Relaxed structures: InAlPSb

A uniaxial stress strained InAlPSb along [1-100]. Positive strain is tensile. Indices refer to the conventional cell of the ordered crystal (R3m). The atoms and the rest of the lattice relaxed, so that the only stress is the imposed one.

InAlPSb (R3m), relaxed in r2SCAN (our DFT code):
{"group": "R3m", "cell": {"a": 4.255, "c": 41.999}, "sites": [["Al", "3a", 0, 0, 0.0635], ["Al", "3a", 0, 0, 0.3107], ["In", "3a", 0, 0, 0.5683], ["In", "3a", 0, 0, 0.8063], ["P", "3a", 0, 0, 0.2545], ["P", "3a", 0, 0, 0.7453], ["Sb", "3a", 0, 0, 0.0001], ["Sb", "3a", 0, 0, 0.5012]]}

InAlPSb (R3m), relaxed in PBEsol (our DFT code):
{"group": "R3m", "cell": {"a": 4.238, "c": 41.824}, "sites": [["Al", "3a", 0, 0, 0.0638], ["Al", "3a", 0, 0, 0.3108], ["In", "3a", 0, 0, 0.5685], ["In", "3a", 0, 0, 0.806], ["P", "3a", 0, 0, 0.2543], ["P", "3a", 0, 0, 0.7451], ["Sb", "3a", 0, 0, 0.0002], ["Sb", "3a", 0, 0, 0.5014]]}

InAlPSb (R3m), relaxed in SOGGA (VASP):
{"group": "R3m", "cell": {"a": 4.226, "c": 41.721}, "sites": [["Al", "3a", 0, 0, 0.6894], ["Al", "3a", 0, 0, 0.9359], ["In", "3a", 0, 0, 0.1941], ["In", "3a", 0, 0, 0.4315], ["P", "3a", 0, 0, 0.2549], ["P", "3a", 0, 0, 0.7459], ["Sb", "3a", 0, 0, 0.4986], ["Sb", "3a", 0, 0, 0.9997]]}

InAlPSb (R3m), relaxed in HSE06 (our DFT code):
{"group": "R3m", "cell": {"a": 4.25, "c": 41.942}, "sites": [["Al", "3a", 0, 0, 0.6893], ["Al", "3a", 0, 0, 0.9364], ["In", "3a", 0, 0, 0.1935], ["In", "3a", 0, 0, 0.4318], ["P", "3a", 0, 0, 0.2545], ["P", "3a", 0, 0, 0.7456], ["Sb", "3a", 0, 0, 0.4988], ["Sb", "3a", 0, 0, 0.9999]]}

InAlPSb (R3m), -1.2% uniaxial strain along [1-100], relaxed in r2SCAN (our DFT code):
{"group": "Cm", "cell": {"a": 7.281, "b": 4.274, "c": 14.25, "beta": 100.11}, "sites": [["Al", "2a", 0.063, 0, 0.1905], ["Al", "2a", 0.3115, 0, 0.932], ["In", "2a", 0.0691, 0.5, 0.7047], ["In", "2a", 0.3076, 0.5, 0.4185], ["P", "2a", 0.2445, 0.5, 0.2361], ["P", "2a", 0.254, 0, 0.7636], ["Sb", "2a", 0.0007, 0.5, 0.5041], ["Sb", "2a", 0.4995, 0.5, 0.0004]]}

InAlPSb (R3m), -1.2% uniaxial strain along [1-100], relaxed in PBEsol (our DFT code):
{"group": "Cm", "cell": {"a": 7.252, "b": 4.262, "c": 14.189, "beta": 100.16}, "sites": [["Al", "2a", 0.0632, 0, 0.1914], ["Al", "2a", 0.3116, 0, 0.9321], ["In", "2a", 0.069, 0.5, 0.7052], ["In", "2a", 0.3083, 0.5, 0.4177], ["P", "2a", 0.2439, 0.5, 0.2355], ["P", "2a", 0.2535, 0, 0.763], ["Sb", "2a", 0.0009, 0.5, 0.5043], ["Sb", "2a", 0.4996, 0.5, 0.0008]]}

InAlPSb (R3m), -1.2% uniaxial strain along [1-100], relaxed in HSE06 (our DFT code):
{"group": "Cm", "cell": {"a": 7.272, "b": 4.265, "c": 14.229, "beta": 100.09}, "sites": [["Al", "2a", 0.0629, 0, 0.1906], ["Al", "2a", 0.3114, 0, 0.932], ["In", "2a", 0.0686, 0.5, 0.7041], ["In", "2a", 0.3077, 0.5, 0.4191], ["P", "2a", 0.2446, 0.5, 0.2365], ["P", "2a", 0.2537, 0, 0.7633], ["Sb", "2a", 0.0014, 0.5, 0.5038], ["Sb", "2a", 0.4996, 0.5, 0.0005]]}

InAlPSb (R3m), +1.2% uniaxial strain along [1-100], relaxed in r2SCAN (our DFT code):
{"group": "Cm", "cell": {"a": 7.458, "b": 4.237, "c": 14.182, "beta": 99.82}, "sites": [["Al", "2a", 0.0642, 0, 0.1907], ["Al", "2a", 0.3101, 0, 0.9324], ["In", "2a", 0.0677, 0.5, 0.7052], ["In", "2a", 0.3048, 0.5, 0.4191], ["P", "2a", 0.246, 0.5, 0.2359], ["P", "2a", 0.255, 0, 0.7632], ["Sb", "2a", 0.0006, 0, 0.9998], ["Sb", "2a", 0.0016, 0.5, 0.5036]]}

InAlPSb (R3m), +1.2% uniaxial strain along [1-100], relaxed in PBEsol (our DFT code):
{"group": "Cm", "cell": {"a": 7.429, "b": 4.215, "c": 14.12, "beta": 99.78}, "sites": [["Al", "2a", 0.0645, 0, 0.1916], ["Al", "2a", 0.31, 0, 0.9324], ["In", "2a", 0.0679, 0.5, 0.7057], ["In", "2a", 0.3039, 0.5, 0.4183], ["P", "2a", 0.2462, 0.5, 0.2353], ["P", "2a", 0.255, 0, 0.7627], ["Sb", "2a", 0.0007, 0, 0.0003], ["Sb", "2a", 0.0019, 0.5, 0.5038]]}

InAlPSb (R3m), +1.2% uniaxial strain along [1-100], relaxed in HSE06 (our DFT code):
{"group": "Cm", "cell": {"a": 7.449, "b": 4.236, "c": 14.154, "beta": 99.85}, "sites": [["Al", "2a", 0.0642, 0, 0.1908], ["Al", "2a", 0.3101, 0, 0.9324], ["In", "2a", 0.0675, 0.5, 0.7046], ["In", "2a", 0.3057, 0.5, 0.4199], ["P", "2a", 0.2461, 0.5, 0.2363], ["P", "2a", 0.2548, 0, 0.7629], ["Sb", "2a", 0.0005, 0, 0.9999], ["Sb", "2a", 0.0013, 0.5, 0.5032]]}

InAlPSb (R3m), +2.4% uniaxial strain along [1-100], relaxed in r2SCAN (our DFT code):
{"group": "Cm", "cell": {"a": 7.547, "b": 4.222, "c": 14.146, "beta": 99.72}, "sites": [["Al", "2a", 0.065, 0, 0.1908], ["Al", "2a", 0.3095, 0, 0.9326], ["In", "2a", 0.0672, 0.5, 0.7055], ["In", "2a", 0.3036, 0.5, 0.4195], ["P", "2a", 0.2465, 0.5, 0.2358], ["P", "2a", 0.2554, 0, 0.763], ["Sb", "2a", 0.001, 0, 0.9995], ["Sb", "2a", 0.0017, 0.5, 0.5033]]}

InAlPSb (R3m), +2.4% uniaxial strain along [1-100], relaxed in PBEsol (our DFT code):
{"group": "Cm", "cell": {"a": 7.517, "b": 4.199, "c": 14.081, "beta": 99.66}, "sites": [["Al", "2a", 0.0652, 0, 0.1917], ["Al", "2a", 0.3093, 0, 0.9326], ["In", "2a", 0.0673, 0.5, 0.706], ["In", "2a", 0.3029, 0.5, 0.4186], ["P", "2a", 0.2469, 0.5, 0.2351], ["P", "2a", 0.2554, 0, 0.7625], ["Sb", "2a", 0.0011, 0, 0.9999], ["Sb", "2a", 0.0021, 0.5, 0.5036]]}

InAlPSb (R3m), +2.4% uniaxial strain along [1-100], relaxed in SOGGA (VASP):
{"group": "Cm", "cell": {"a": 7.495, "b": 4.185, "c": 14.043, "beta": 99.65}, "sites": [["Al", "2a", 0.0655, 0, 0.1924], ["Al", "2a", 0.309, 0, 0.9322], ["In", "2a", 0.0671, 0.5, 0.706], ["In", "2a", 0.3027, 0.5, 0.4184], ["P", "2a", 0.2472, 0.5, 0.2351], ["P", "2a", 0.2551, 0, 0.762], ["Sb", "2a", 0.0012, 0, 0.0002], ["Sb", "2a", 0.0021, 0.5, 0.5037]]}

InAlPSb (R3m), +2.4% uniaxial strain along [1-100], relaxed in HSE06 (our DFT code):
{"group": "Cm", "cell": {"a": 7.537, "b": 4.223, "c": 14.116, "beta": 99.76}, "sites": [["Al", "2a", 0.0649, 0, 0.1909], ["Al", "2a", 0.3095, 0, 0.9326], ["In", "2a", 0.067, 0.5, 0.7047], ["In", "2a", 0.3047, 0.5, 0.4204], ["P", "2a", 0.2465, 0.5, 0.2362], ["P", "2a", 0.2552, 0, 0.7627], ["Sb", "2a", 0.0008, 0, 0.9995], ["Sb", "2a", 0.0014, 0.5, 0.5029]]}

InAlPSb (R3m), +2.4% uniaxial strain along [1-100], other dimensions held, relaxed in r2SCAN (our DFT code):
{"group": "Cm", "cell": {"a": 7.547, "b": 4.255, "c": 14.225, "beta": 100.19}, "sites": [["Al", "2a", 0.0649, 0, 0.1907], ["Al", "2a", 0.3097, 0, 0.9325], ["In", "2a", 0.0664, 0.5, 0.7054], ["In", "2a", 0.3045, 0.5, 0.4197], ["P", "2a", 0.2466, 0.5, 0.2361], ["P", "2a", 0.2544, 0, 0.7631], ["Sb", "2a", 0.0011, 0, 0.9994], ["Sb", "2a", 0.0025, 0.5, 0.5032]]}

InAlPSb (R3m), +2.4% uniaxial strain along [1-100], other dimensions held, relaxed in PBEsol (our DFT code):
{"group": "Cm", "cell": {"a": 7.517, "b": 4.238, "c": 14.165, "beta": 100.19}, "sites": [["Al", "2a", 0.065, 0, 0.1915], ["Al", "2a", 0.3096, 0, 0.9326], ["In", "2a", 0.0666, 0.5, 0.7059], ["In", "2a", 0.3038, 0.5, 0.4189], ["P", "2a", 0.2468, 0.5, 0.2355], ["P", "2a", 0.2544, 0, 0.7626], ["Sb", "2a", 0.0011, 0, 0.9997], ["Sb", "2a", 0.0028, 0.5, 0.5034]]}

InAlPSb (R3m), +2.4% uniaxial strain along [1-100], other dimensions held, relaxed in HSE06 (our DFT code):
{"group": "Cm", "cell": {"a": 7.537, "b": 4.25, "c": 14.204, "beta": 100.19}, "sites": [["Al", "2a", 0.0648, 0, 0.1907], ["Al", "2a", 0.3096, 0, 0.9325], ["In", "2a", 0.0662, 0.5, 0.7046], ["In", "2a", 0.3054, 0.5, 0.4205], ["P", "2a", 0.2466, 0.5, 0.2366], ["P", "2a", 0.2544, 0, 0.7628], ["Sb", "2a", 0.001, 0, 0.9995], ["Sb", "2a", 0.002, 0.5, 0.5028]]}
